Trigonal Sn2TiS2Se4 from first principles

Sn2TiS2Se4 was derived from Hf2TiS2Se4 (P-3m1; itself made from HfSe2 by substitution) by replacing Hf by Sn.

Method
We optimised the atoms and lattice with plane-wave r2SCAN+rVV10 in VASP, keeping the symmetry. We then ran the hybrid HSE06 (VASP) and TPSS (VASP) on the result. For comparison we relaxed it with rev-vdW-DF2 (VASP).

Computing times, on virtual CPUs of a shared Intel Xeon server
Method | k-points | One run
r2SCAN+rVV10 (VASP) | 11×11×2 | 3.5 min on 4 CPUs
rev-vdW-DF2 (VASP) | 11×11×2 | 2.6 min on 4 CPUs
TPSS (VASP) | 11×11×2 | 14 min on 1 CPU
HSE06 (VASP) | 6×6×1 | 6.2 min on 8 CPUs
One run is the wall time to compute the 9-atom cell from scratch, at fixed geometry with those k-points, plus any analysis of its bands, orbitals and charges, which differs between methods.

A machine-learned potential finds that this structure, once disturbed, distorts and gains at least 9 meV per atom. The formation energy's elemental references include the S8 molecule.

Structure
The crystal is trigonal, P-3m1 (No. 164), with a = 3.706 Å, c = 18.218 Å. Its sites are S 2d (1/3, 2/3, 0.0703); Ti 1a (0, 0, 0); Se 2d (2/3, 1/3, 0.2360), 2d (1/3, 2/3, 0.4135); Sn 2c (0, 0, 0.3247). Ti has 6 S at 2.49 Å; Sn has 6 Se at 2.68 Å.

Properties
Property | Method and value
Band gap (eV) | r2SCAN+rVV10 gives 0.32, HSE06 gives 0.86, rev-vdW-DF2 gives 0.12, TPSS gives 0.18
Formation energy (eV/atom) | r2SCAN+rVV10 gives −0.761, rev-vdW-DF2 gives −0.649
Volume per atom (Å³) | r2SCAN+rVV10 gives 24.08, rev-vdW-DF2 gives 23.91
Harmonic-mean electron mass (m_e) | r2SCAN+rVV10 gives 0.554
Harmonic-mean hole mass (m_e) | r2SCAN+rVV10 gives 0.48

In r2SCAN+rVV10 the valence edge is mainly Se p; the conduction edge is mainly Ti d.